Relaxed structures: SrBiO3

In SrBiO3, one Bi atom in 8 (site 2 of 2) was replaced by As or Sn. All runs used one cell of 40 atoms, in which the atoms and the lattice relaxed.

As substituting for Bi (site 2 of 2) in SrBiO3 (C2/c), 1 in 8, relaxed in r2SCAN:
{"group": "C2", "cell": {"a": 10.23, "b": 5.972, "c": 20.053, "beta": 99.59}, "sites": [["As", "2a", 0, 0.1287, 0], ["Bi", "2b", 0, 0.6192, 0.5], ["Bi", "4c", 0.1184, 0.6286, 0.8795], ["Bi", "4c", 0.1236, 0.1197, 0.3712], ["Bi", "4c", 0.2496, 0.6255, 0.2466], ["O", "4c", 0.0863, 0.9081, 0.9557], ["O", "4c", 0.0873, 0.3502, 0.9567], ["O", "4c", 0.0997, 0.6071, 0.1584], ["O", "4c", 0.104, 0.15, 0.6654], ["O", "4c", 0.1051, 0.3712, 0.4566], ["O", "4c", 0.1076, 0.86, 0.4542], ["O", "4c", 0.1372, 0.8736, 0.2849], ["O", "4c", 0.1422, 0.8786, 0.7955], ["O", "4c", 0.1431, 0.3814, 0.2905], ["O", "4c", 0.1435, 0.1251, 0.07], ["O", "4c", 0.1467, 0.3678, 0.8003], ["O", "4c", 0.1505, 0.6409, 0.5873], ["Sr", "4c", 0.0581, 0.1336, 0.1804], ["Sr", "4c", 0.0627, 0.6148, 0.6963], ["Sr", "4c", 0.1887, 0.1087, 0.5562], ["Sr", "4c", 0.1926, 0.631, 0.0511]]}

As substituting for Bi (site 2 of 2) in SrBiO3 (C2/c), 1 in 8, relaxed in PBEsol:
{"group": "C2", "cell": {"a": 10.201, "b": 5.965, "c": 19.981, "beta": 99.66}, "sites": [["As", "2b", 0, 0.3802, 0.5], ["Bi", "2a", 0, 0.8665, 0], ["Bi", "4c", 0.1207, 0.8809, 0.38], ["Bi", "4c", 0.1236, 0.3677, 0.8715], ["Bi", "4c", 0.2488, 0.876, 0.7468], ["O", "4c", 0.0902, 0.1587, 0.4568], ["O", "4c", 0.0912, 0.6024, 0.4583], ["O", "4c", 0.0991, 0.8491, 0.6579], ["O", "4c", 0.1044, 0.4079, 0.1645], ["O", "4c", 0.1069, 0.616, 0.9579], ["O", "4c", 0.1107, 0.1062, 0.954], ["O", "4c", 0.1336, 0.1251, 0.7841], ["O", "4c", 0.1405, 0.128, 0.2949], ["O", "4c", 0.1416, 0.6314, 0.7913], ["O", "4c", 0.1419, 0.373, 0.5725], ["O", "4c", 0.1473, 0.6189, 0.3008], ["O", "4c", 0.15, 0.899, 0.0887], ["Sr", "4c", 0.0565, 0.3883, 0.6818], ["Sr", "4c", 0.0628, 0.8625, 0.1969], ["Sr", "4c", 0.1894, 0.3512, 0.0562], ["Sr", "4c", 0.1925, 0.8845, 0.5518]]}

Sn substituting for Bi (site 2 of 2) in SrBiO3 (C2/c), 1 in 8, relaxed in r2SCAN:
{"group": "C2", "cell": {"a": 10.443, "b": 6.016, "c": 19.867, "beta": 100.77}, "sites": [["Bi", "2a", 0, 0.8483, 0], ["Bi", "4c", 0.1229, 0.8799, 0.3791], ["Bi", "4c", 0.1246, 0.371, 0.8737], ["Bi", "4c", 0.2494, 0.8924, 0.7493], ["O", "4c", 0.081, 0.3546, 0.1578], ["O", "4c", 0.0832, 0.8561, 0.6572], ["O", "4c", 0.0994, 0.6054, 0.4505], ["O", "4c", 0.1004, 0.1226, 0.4576], ["O", "4c", 0.1114, 0.5825, 0.9581], ["O", "4c", 0.1149, 0.0962, 0.9386], ["O", "4c", 0.1338, 0.6455, 0.8077], ["O", "4c", 0.1366, 0.1634, 0.7885], ["O", "4c", 0.1425, 0.1432, 0.3104], ["O", "4c", 0.1433, 0.6495, 0.2995], ["O", "4c", 0.1615, 0.384, 0.581], ["O", "4c", 0.1696, 0.8904, 0.0942], ["Sn", "2b", 0, 0.3691, 0.5], ["Sr", "4c", 0.055, 0.4104, 0.686], ["Sr", "4c", 0.0573, 0.9105, 0.1941], ["Sr", "4c", 0.1943, 0.3277, 0.0585], ["Sr", "4c", 0.1958, 0.8561, 0.5576]]}

Sn substituting for Bi (site 2 of 2) in SrBiO3 (C2/c), 1 in 8, relaxed in PBEsol:
{"group": "C2", "cell": {"a": 10.421, "b": 6.012, "c": 19.769, "beta": 100.67}, "sites": [["Bi", "2a", 0, 0.8509, 0], ["Bi", "4c", 0.1231, 0.8791, 0.3789], ["Bi", "4c", 0.1247, 0.3717, 0.8737], ["Bi", "4c", 0.2497, 0.8924, 0.7493], ["O", "4c", 0.0829, 0.3521, 0.1575], ["O", "4c", 0.0847, 0.8534, 0.657], ["O", "4c", 0.1021, 0.6008, 0.4501], ["O", "4c", 0.1036, 0.1184, 0.4595], ["O", "4c", 0.1132, 0.5843, 0.9589], ["O", "4c", 0.1157, 0.0961, 0.9401], ["O", "4c", 0.1331, 0.6469, 0.8063], ["O", "4c", 0.1347, 0.1618, 0.7878], ["O", "4c", 0.1415, 0.1471, 0.3099], ["O", "4c", 0.1415, 0.652, 0.2972], ["O", "4c", 0.16, 0.3895, 0.5826], ["O", "4c", 0.1679, 0.8935, 0.0946], ["Sn", "2b", 0, 0.3663, 0.5], ["Sr", "4c", 0.0542, 0.4143, 0.6869], ["Sr", "4c", 0.0567, 0.9136, 0.1946], ["Sr", "4c", 0.1949, 0.3272, 0.058], ["Sr", "4c", 0.1961, 0.8472, 0.5572]]}
